Orthorhombic IrCoSi2 from first principles

IrCoSi2 was modelled from IrNiSi2 (Pmn21; itself made from NiSi by substitution) by replacing Ni by Co.

How was it computed?
PBE: plane-wave DFT (GPAW), gave the structure
PET-OMat-S: machine-learned potential, relaxed for itself
LAK: meta-GGA DFT (VASP), at the PBE geometry

Computing times, on virtual CPUs of a shared server
Method | k-points | One run
PBE (GPAW) | 12×8×7 | 2.7 min on 6 CPUs
LAK (VASP) | 12×8×7 | not given
PET-OMat-S | n/a | under 1 s on 1 CPU
One run is the wall time to compute the 8-atom cell from scratch, at fixed geometry with those k-points, plus any analysis of its bands, orbitals and charges, which differs between methods.

The density of states is a broadened average over interpolated bands, and can be 20% or more from the value at the Fermi level itself. The properties listed below are for a state with no moment on Co.

What does the calculation predict?
Property | PBE | PET-OMat-S | LAK
Formation energy (eV/atom) | −0.571 | −0.587 | n/a
Volume per atom (Å³) | 13.14 | 13.22 | n/a
Bulk modulus (GPa) | n/a | 196 | n/a
Density of states at E_F (states/eV per atom) | 0.44 | n/a | 0.34

It has no band gap in PBE, and the states at the Fermi level are mainly Co d and Ir d.

What is known of its stability?
At 0 K, PET-OMat-S finds no imaginary vibration in a supercell of 32 atoms.

Where are the atoms?
data_IrCoSi2
_symmetry_space_group_name_H-M 'Pmn21'
_symmetry_Int_Tables_number 31
_cell_length_a 3.083
_cell_length_b 5.465
_cell_length_c 6.24
_cell_angle_alpha 90
_cell_angle_beta 90
_cell_angle_gamma 90
loop_
_atom_site_label
_atom_site_fract_x
_atom_site_fract_y
_atom_site_fract_z
Si1 0 0.924 0.4355
Si2 0 0.4404 0.0577
Co1 0 0.254 0.7053
Ir1 0 0.7569 0.8015